Relaxed structures: SrPbTi2O6

In SrPbTi2O6, every Ti atom was replaced by Zr, Nb or Hf. Each began in the structure of SrPbTi2O6, and the atoms and the lattice relaxed within its symmetry.

SrPbTi2O6 (P4/mmm), unstable to distortion according to a learned potential, relaxed in SCAN (VASP):
{"group": "P4/mmm", "cell": {"a": 3.913, "c": 7.832}, "sites": [["O", "1c", 0.5, 0.5, 0], ["O", "1d", 0.5, 0.5, 0.5], ["O", "4i", 0, 0.5, 0.2533], ["Pb", "1a", 0, 0, 0], ["Sr", "1b", 0, 0, 0.5], ["Ti", "2h", 0.5, 0.5, 0.2506]]}

SrPbTi2O6 (P4/mmm), unstable to distortion according to a learned potential, relaxed in vdW-DF-cx (SIESTA):
{"group": "P4/mmm", "cell": {"a": 3.922, "c": 7.852}, "sites": [["O", "1c", 0.5, 0.5, 0], ["O", "1d", 0.5, 0.5, 0.5], ["O", "4i", 0, 0.5, 0.2557], ["Pb", "1a", 0, 0, 0], ["Sr", "1b", 0, 0, 0.5], ["Ti", "2h", 0.5, 0.5, 0.252]]}

SrPbZr2O6 (P4/mmm), unstable to distortion according to a learned potential, relaxed in vdW-DF-cx (SIESTA):
{"group": "P4/mmm", "cell": {"a": 4.148, "c": 8.303}, "sites": [["O", "1c", 0.5, 0.5, 0], ["O", "1d", 0.5, 0.5, 0.5], ["O", "4i", 0, 0.5, 0.2568], ["Pb", "1a", 0, 0, 0], ["Sr", "1b", 0, 0, 0.5], ["Zr", "2h", 0.5, 0.5, 0.2511]]}

SrPbNb2O6 (P4/mmm), relaxed in SCAN (VASP):
{"group": "P4/mmm", "cell": {"a": 4.065, "c": 8.157}, "sites": [["Nb", "2h", 0.5, 0.5, 0.2519], ["O", "1c", 0.5, 0.5, 0], ["O", "1d", 0.5, 0.5, 0.5], ["O", "4i", 0, 0.5, 0.2558], ["Pb", "1a", 0, 0, 0], ["Sr", "1b", 0, 0, 0.5]]}

SrPbNb2O6 (P4/mmm), relaxed in vdW-DF-cx (SIESTA):
{"group": "P4/mmm", "cell": {"a": 4.042, "c": 8.106}, "sites": [["Nb", "2h", 0.5, 0.5, 0.2525], ["O", "1c", 0.5, 0.5, 0], ["O", "1d", 0.5, 0.5, 0.5], ["O", "4i", 0, 0.5, 0.2567], ["Pb", "1a", 0, 0, 0], ["Sr", "1b", 0, 0, 0.5]]}

SrPbHf2O6 (P4/mmm), unstable to distortion according to a learned potential, relaxed in vdW-DF-cx (SIESTA):
{"group": "P4/mmm", "cell": {"a": 4.12, "c": 8.243}, "sites": [["Hf", "2h", 0.5, 0.5, 0.251], ["O", "1c", 0.5, 0.5, 0], ["O", "1d", 0.5, 0.5, 0.5], ["O", "4i", 0, 0.5, 0.2561], ["Pb", "1a", 0, 0, 0], ["Sr", "1b", 0, 0, 0.5]]}

SrPbZr2O6 (P4/mmm), held on the lattice of SrPbTi2O6, relaxed in r2SCAN (VASP):
{"group": "P4/mmm", "cell": {"a": 3.925, "c": 7.858}, "sites": [["O", "1c", 0.5, 0.5, 0], ["O", "1d", 0.5, 0.5, 0.5], ["O", "4i", 0, 0.5, 0.2589], ["Pb", "1a", 0, 0, 0], ["Sr", "1b", 0, 0, 0.5], ["Zr", "2h", 0.5, 0.5, 0.2507]]}

SrPbZr2O6 (P4/mmm), held on the lattice of SrPbTi2O6, relaxed in PBEsol (VASP):
{"group": "P4/mmm", "cell": {"a": 3.908, "c": 7.822}, "sites": [["O", "1c", 0.5, 0.5, 0], ["O", "1d", 0.5, 0.5, 0.5], ["O", "4i", 0, 0.5, 0.2608], ["Pb", "1a", 0, 0, 0], ["Sr", "1b", 0, 0, 0.5], ["Zr", "2h", 0.5, 0.5, 0.2506]]}

SrPbZr2O6 (P4/mmm), held on the lattice of SrPbTi2O6, relaxed in SCAN (VASP):
{"group": "P4/mmm", "cell": {"a": 3.913, "c": 7.832}, "sites": [["O", "1c", 0.5, 0.5, 0], ["O", "1d", 0.5, 0.5, 0.5], ["O", "4i", 0, 0.5, 0.258], ["Pb", "1a", 0, 0, 0], ["Sr", "1b", 0, 0, 0.5], ["Zr", "2h", 0.5, 0.5, 0.2503]]}

SrPbZr2O6 (P4/mmm), held on the lattice of SrPbTi2O6, relaxed in vdW-DF-cx (SIESTA):
{"group": "P4/mmm", "cell": {"a": 3.922, "c": 7.852}, "sites": [["O", "1c", 0.5, 0.5, 0], ["O", "1d", 0.5, 0.5, 0.5], ["O", "4i", 0, 0.5, 0.2608], ["Pb", "1a", 0, 0, 0], ["Sr", "1b", 0, 0, 0.5], ["Zr", "2h", 0.5, 0.5, 0.2507]]}
